Relaxed structures: Ga4P3As

In Ga4P3As, every P atom was replaced by N or Sb. Each began in the structure of Ga4P3As, and the atoms and the lattice relaxed within its symmetry.

Ga4N3As (Pmm2), relaxed in LDA (VASP):
{"group": "Pmm2", "cell": {"a": 3.298, "b": 6.826, "c": 4.716}, "sites": [["As", "1b", 0, 0.5, 0.7562], ["Ga", "1c", 0.5, 0, 0.5225], ["Ga", "1d", 0.5, 0.5, 0.4054], ["Ga", "2g", 0, 0.2125, 0.0265], ["N", "1a", 0, 0, 0.7548], ["N", "2h", 0.5, 0.2245, 0.254]]}

Ga4Sb3As (Pmm2), relaxed in LDA (VASP):
{"group": "Pmm2", "cell": {"a": 4.215, "b": 8.437, "c": 5.926}, "sites": [["As", "1b", 0, 0.5, 0.7503], ["Ga", "1c", 0.5, 0, 0.4913], ["Ga", "1d", 0.5, 0.5, 0.5252], ["Ga", "2g", 0, 0.2636, 0.991], ["Sb", "1a", 0, 0, 0.7505], ["Sb", "2h", 0.5, 0.2577, 0.2504]]}
